Relaxed structures: WN

In WN, one N atom in 18 was replaced by B, C or O. All runs used one cell of 36 atoms, in which the atoms and the lattice relaxed.

B substituting for N in WN (P63mc), 1 in 18, relaxed in PBEsol (VASP):
36
Lattice="0 5.0429 6.3573 -4.3674 2.5218 -6.3576 -4.3674 -2.5218 6.3576" pbc="T T T"
W -4.367 4.201 -3.347
W -4.367 0.78 -1.149
W -7.298 0.851 -0.974
W -1.436 0.851 -0.974
W -5.865 3.337 -0.911
W -2.869 3.337 -0.911
W -4.367 5.932 -0.912
N -5.723 1.559 0.115
N -3.011 1.559 0.115
N -4.367 4.202 0.2
W -7.226 -0.83 2.093
W -1.508 -0.83 2.093
W -5.807 1.628 2.093
W -2.927 1.628 2.093
W -4.367 4.201 2.152
N -5.859 3.34 3.239
N -2.875 3.34 3.239
N -4.367 5.924 3.238
N -7.064 0.715 3.444
N -1.67 0.715 3.444
N -4.367 0.859 3.351
W -5.771 3.391 5.209
W -2.963 3.391 5.209
W -4.367 0.817 5.384
N -5.768 1.827 6.473
N -2.966 1.827 6.473
N -7.124 4.176 6.474
N -4.367 4.201 6.489
N -1.61 4.176 6.473
B -4.367 -0.839 7.135
W -5.786 1.718 8.45
W -2.948 1.718 8.45
W -4.367 4.201 8.471
N -5.839 3.35 9.708
N -2.894 3.35 9.708
N -4.367 1.086 9.801

C substituting for N in WN (P63mc), 1 in 18, relaxed in PBEsol (VASP):
{"group": "R3m", "cell": {"a": 8.704, "c": 19.161}, "sites": [["C", "3a", 0, 0, 0.8996], ["N", "3a", 0, 0, 0.2325], ["N", "3a", 0, 0, 0.5667], ["N", "9b", 0.2209, 0.4418, 0.732], ["N", "9b", 0.2216, 0.1108, 0.7346], ["N", "9b", 0.2218, 0.4437, 0.0655], ["N", "18c", 0.0005, 0.3392, 0.8993], ["W", "3a", 0, 0, 0.0029], ["W", "3a", 0, 0, 0.3361], ["W", "3a", 0, 0, 0.6709], ["W", "9b", 0.2201, 0.4402, 0.5059], ["W", "9b", 0.2208, 0.1104, 0.5022], ["W", "9b", 0.2212, 0.1106, 0.169], ["W", "18c", 0.0017, 0.3334, 0.3363]]}

O substituting for N in WN (P63mc), 1 in 18, relaxed in PBEsol (VASP):
36
Lattice="-0.0002 4.9869 6.4538 -4.3179 2.4929 -6.4532 -4.3189 -2.4933 6.4538" pbc="T T T"
W -5.758 1.681 -4.255
W -2.888 1.681 -4.255
W -4.323 4.155 -4.135
W -7.209 0.835 -1.072
W -1.438 0.835 -1.072
W -4.323 0.835 -1.021
W -5.773 3.318 -0.981
W -2.873 3.318 -0.981
W -4.323 5.83 -0.981
N -5.812 1.63 0.2
N -2.835 1.631 0.2
N -4.323 4.155 0.221
W -4.324 -0.831 2.192
W -5.782 1.656 2.199
W -2.866 1.656 2.199
W -7.217 4.142 2.199
W -1.43 4.143 2.199
W -4.323 4.155 2.21
N -4.324 0.857 3.402
N -5.76 3.326 3.435
N -2.886 3.326 3.435
N -4.323 5.815 3.435
N -7.182 0.819 3.483
N -1.465 0.82 3.483
W -4.324 0.824 5.382
W -5.766 3.322 5.432
W -2.881 3.323 5.432
O -4.324 -0.831 6.708
N -5.711 1.635 6.654
N -2.936 1.636 6.654
N -7.2 4.214 6.654
N -4.324 4.156 6.653
N -1.448 4.214 6.654
N -4.324 0.855 9.937
N -5.786 3.312 9.856
N -2.861 3.311 9.855
